Relaxed structures: Mg4SiGe

One point defect at a time was put into Mg4SiGe: Mg-on-Si antisite; Ge-on-Si antisite; Ge vacancy. The perfect cell has 24 atoms. Its lattice was held, and the atoms relaxed.

A neutral Mg-on-Si antisite in Mg4SiGe (P4/mmm), 24-atom cell, relaxed in PBE (VASP):
{"group": "I4/mmm", "cell": {"a": 9.035, "c": 12.762}, "sites": [["Ge", "8f", 0.25, 0.25, 0.25], ["Mg", "2a", 0, 0, 0], ["Mg", "16n", 0, 0.2482, 0.3765], ["Mg", "16n", 0, 0.2578, 0.1277], ["Si", "2b", 0, 0, 0.5], ["Si", "4c", 0, 0.5, 0]]}

A neutral Mg-on-Si antisite in Mg4SiGe (P4/mmm), 24-atom cell, relaxed in LDA (CP2K):
{"group": "I4/mmm", "cell": {"a": 8.941, "c": 12.626}, "sites": [["Ge", "8f", 0.25, 0.25, 0.25], ["Mg", "2a", 0, 0, 0], ["Mg", "16n", 0, 0.2483, 0.3762], ["Mg", "16n", 0, 0.2562, 0.1276], ["Si", "2b", 0, 0, 0.5], ["Si", "4c", 0, 0.5, 0]]}

A neutral Ge-on-Si antisite in Mg4SiGe (P4/mmm), 24-atom cell, relaxed in PBE (VASP):
{"group": "I4/mmm", "cell": {"a": 9.035, "c": 12.762}, "sites": [["Ge", "2a", 0, 0, 0], ["Ge", "8f", 0.25, 0.25, 0.25], ["Mg", "16n", 0, 0.2499, 0.3757], ["Mg", "16n", 0, 0.2508, 0.1247], ["Si", "2b", 0, 0, 0.5], ["Si", "4c", 0, 0.5, 0]]}

A neutral Ge-on-Si antisite in Mg4SiGe (P4/mmm), 24-atom cell, relaxed in LDA (CP2K):
{"group": "I4/mmm", "cell": {"a": 8.941, "c": 12.626}, "sites": [["Ge", "2a", 0, 0, 0], ["Ge", "8f", 0.25, 0.25, 0.25], ["Mg", "16n", 0, 0.25, 0.3751], ["Mg", "16n", 0, 0.25, 0.125], ["Si", "2b", 0, 0, 0.5], ["Si", "4c", 0, 0.5, 0]]}

A neutral Ge vacancy in Mg4SiGe (P4/mmm), 24-atom cell, spin-polarized, relaxed in PBE (VASP):
{"group": "I4/mmm", "cell": {"a": 9.035, "c": 12.762}, "sites": [["Ge", "2b", 0, 0, 0.5], ["Ge", "4c", 0, 0.5, 0], ["Mg", "16n", 0, 0.2456, 0.1237], ["Mg", "16n", 0, 0.2505, 0.374], ["Si", "8f", 0.25, 0.25, 0.25]]}

A neutral Ge vacancy in Mg4SiGe (P4/mmm), 24-atom cell, spin-polarized, relaxed in LDA (CP2K) (doubtful):
{"group": "I4/mmm", "cell": {"a": 8.941, "c": 12.626}, "sites": [["Ge", "2b", 0, 0, 0.5], ["Ge", "4c", 0, 0.5, 0], ["Mg", "16n", 0, 0.2449, 0.1235], ["Mg", "16n", 0, 0.2505, 0.3747], ["Si", "8f", 0.25, 0.25, 0.25]]}
